Trigonal PtNi3S6 from first principles

This crystal was built from PtNi3O6 (R3) by replacing O by S.

r2SCAN: meta-GGA DFT (our DFT code), gave the structure
PBEsol: plane-wave DFT (VASP), relaxed for itself
RPA@r2SCAN: random-phase approximation (VASP), at the r2SCAN geometry

Computing times, on virtual CPUs of a shared AMD EPYC server
Method | k-points | One run
r2SCAN (our DFT code) | 7×7×7 | 2.3 min on 1 CPU
PBEsol (VASP) | 7×7×7 | not given
MS1 (VASP) | 7×7×7 | not given
r2SCAN+rVV10 (our DFT code) | 7×7×7 | 70 s on 1 CPU
M06-SX (VASP) | 4×4×4 | not given
RPA@r2SCAN (VASP) | n/a | not given
PBEsol+DMFT (w2dynamics) | 8×8×8 | not given
One run is the wall time to compute the 10-atom cell from scratch, at fixed geometry with those k-points, plus any analysis of its bands, orbitals and charges, which differs between methods. The RPA's time for a cell covers about twenty starts of its program, on the primitive cell and several k-meshes, which count as one run. DMFT's k-points and times are for primitive cells, which can have fewer atoms, and one run covers its bands and all the iterations of its loop.

The properties listed below are for a state with no moment on Ni. The formation energy's elemental references include the S8 molecule. The RPA's numerical error is about 5 meV per atom in a crystal with a clear gap and 15 in one without (40 in a magnetic metal), or at times three times that, so it doesn't resolve smaller differences. Its formation energies count from magnetic elements whose own energies can be 0.1 to 0.2 eV per atom off. The density of states is a broadened average over interpolated bands, and can be 20% or more from the value at the Fermi level itself.

The crystal is trigonal (R3). Its primitive cell in extended XYZ format, in Å:
10
Lattice="2.9343 1.6941 5.1944 -2.9343 1.6941 5.1944 0 -3.3883 5.1944" pbc="T T T"
S -1.828 0.035 6.321
S 0.944 1.566 6.321
S 0.884 -1.6 6.321
S -0.821 1.837 8.859
S 2.001 -0.207 8.859
S -1.18 -1.629 8.859
Ni 0 0 15.571
Ni 0 0 12.542
Ni 0 0 7.783
Pt 0 0 4.751

Formation energy (eV/atom): r2SCAN gives −0.380, PBEsol gives −0.372, RPA@r2SCAN gives −0.383
Volume per atom (Å³): r2SCAN gives 15.49, PBEsol gives 15.03
Density of states at E_F (states/eV per atom): r2SCAN gives 0.57, PBEsol gives 0.54

It has no band gap in r2SCAN, and the states at the Fermi level are mainly Ni d and S p. r2SCAN in the program GPAW has no result, as it didn't converge within the allowed steps. Dynamical mean-field theory (PBEsol+DMFT in w2dynamics; U = 8.9 eV and J = 0.93 eV on Ni d; a static U of 3 eV on S p) describes the paramagnet at 600 K. Such results depend on U and J, and some true Mott insulators stay metals. The paramagnet is a Fermi liquid. It has a mass enhancement of 1.3 and no large unscreened d moment.